Relaxed structures: BaSrAu4

Films of BaSrAu4 with (100) faces were cut to different thicknesses. Each has the bulk's composition, and bare surfaces. Indices refer to the conventional cell of the ordered crystal (Immm). On the hexagonal axes of the simpler crystal in which Sr and Ba aren't told apart, (100) is of the type {11-20}. The in-plane lattice was held at the bulk's, and all atoms relaxed.

BaSrAu4 (Immm), relaxed in PBEsol:
{"group": "Immm", "cell": {"a": 4.715, "b": 7.968, "c": 8.264}, "sites": [["Au", "8l", 0, 0.2396, 0.3343], ["Ba", "2a", 0, 0, 0], ["Sr", "2d", 0, 0.5, 0]]}

The (100) surface of BaSrAu4 (Immm), 4.7 Å film, relaxed in r2SCAN:
12
Lattice="8.133 0 0 0 8.3541 0 0 0 15.3626" pbc="T T F"
Ba 4.067 4.177 6.414
Au 1.446 1.474 6.461
Au 6.687 1.474 6.461
Au 1.446 6.88 6.461
Au 6.687 6.88 6.461
Sr 4.067 0 7.68
Sr 0 4.177 7.683
Ba 0 0 8.948
Au 2.62 2.703 8.902
Au 5.513 2.703 8.902
Au 2.62 5.651 8.902
Au 5.513 5.651 8.902

The (100) surface of BaSrAu4 (Immm), 4.7 Å film, relaxed in PBEsol:
12
Lattice="7.9675 0 0 0 8.2642 0 0 0 15.3626" pbc="T T F"
Ba 3.984 4.132 6.354
Au 1.405 1.433 6.534
Au 6.562 1.433 6.534
Au 1.405 6.831 6.534
Au 6.562 6.831 6.534
Sr 0 4.132 7.649
Sr 3.984 0 7.713
Au 2.578 2.699 8.828
Au 5.389 2.699 8.828
Au 2.578 5.565 8.828
Au 5.389 5.565 8.828
Ba 0 0 9.008

The (100) surface of BaSrAu4 (Immm), 7.1 Å film, relaxed in r2SCAN:
18
Lattice="8.133 0 0 0 8.3541 0 0 0 17.7251" pbc="T T F"
Au 1.994 1.371 6.521
Au 6.139 1.371 6.521
Ba 4.067 4.177 6.489
Au 1.994 6.983 6.521
Au 6.139 6.983 6.521
Sr 0 4.177 6.854
Ba 0 0 8.863
Sr 4.067 0 8.863
Au 2.137 2.809 8.863
Au 5.996 2.809 8.863
Au 2.137 5.545 8.863
Au 5.996 5.545 8.863
Sr 0 4.177 10.871
Au 1.994 1.371 11.204
Au 6.139 1.371 11.204
Ba 4.067 4.177 11.236
Au 1.994 6.983 11.204
Au 6.139 6.983 11.204

The (100) surface of BaSrAu4 (Immm), 7.1 Å film, relaxed in PBEsol:
18
Lattice="7.9675 0 0 0 8.2642 0 0 0 17.7251" pbc="T T F"
Au 1.922 1.356 6.549
Au 6.045 1.356 6.549
Ba 3.984 4.132 6.479
Au 1.922 6.908 6.549
Au 6.045 6.908 6.549
Sr 0 4.132 6.89
Ba 0 0 8.863
Sr 3.984 0 8.863
Au 2.147 2.778 8.863
Au 5.82 2.778 8.863
Au 2.147 5.487 8.863
Au 5.82 5.487 8.863
Sr 0 4.132 10.835
Au 1.922 1.356 11.176
Au 6.045 1.356 11.176
Ba 3.984 4.132 11.246
Au 1.922 6.908 11.176
Au 6.045 6.908 11.176

The (100) surface of BaSrAu4 (Immm), 9.5 Å film, relaxed in r2SCAN:
24
Lattice="8.133 0 0 0 8.3541 0 0 0 20.0877" pbc="T T F"
Au 2.069 1.397 6.489
Au 6.064 1.397 6.489
Ba 4.067 4.177 6.548
Au 2.069 6.958 6.489
Au 6.064 6.958 6.489
Sr 0 4.177 6.848
Ba 0 0 8.732
Sr 4.067 0 8.809
Au 2.055 2.806 8.892
Au 6.078 2.806 8.892
Au 2.055 5.548 8.892
Au 6.078 5.548 8.892
Au 2.012 1.371 11.196
Au 6.121 1.371 11.196
Au 2.012 6.983 11.196
Au 6.121 6.983 11.196
Sr 0 4.177 11.278
Ba 4.067 4.177 11.356
Sr 4.067 0 13.24
Ba 0 0 13.539
Au 1.997 2.78 13.598
Au 6.136 2.78 13.598
Au 1.997 5.574 13.598
Au 6.136 5.574 13.598

The (100) surface of BaSrAu4 (Immm), 9.5 Å film, relaxed in PBEsol:
24
Lattice="7.9675 0 0 0 8.2642 0 0 0 20.0877" pbc="T T F"
Au 2.091 1.371 6.532
Au 5.877 1.371 6.532
Au 2.091 6.893 6.532
Au 5.877 6.893 6.532
Ba 3.984 4.132 6.56
Sr 0 4.132 6.882
Ba 0 0 8.72
Sr 3.984 0 8.863
Au 2.037 2.771 8.896
Au 5.931 2.771 8.896
Au 2.037 5.493 8.896
Au 5.931 5.493 8.896
Au 1.947 1.361 11.192
Au 6.02 1.361 11.192
Sr 0 4.132 11.225
Au 1.947 6.903 11.192
Au 6.02 6.903 11.192
Ba 3.984 4.132 11.367
Sr 3.984 0 13.206
Ba 0 0 13.527
Au 1.893 2.761 13.556
Au 6.074 2.761 13.556
Au 1.893 5.503 13.556
Au 6.074 5.503 13.556
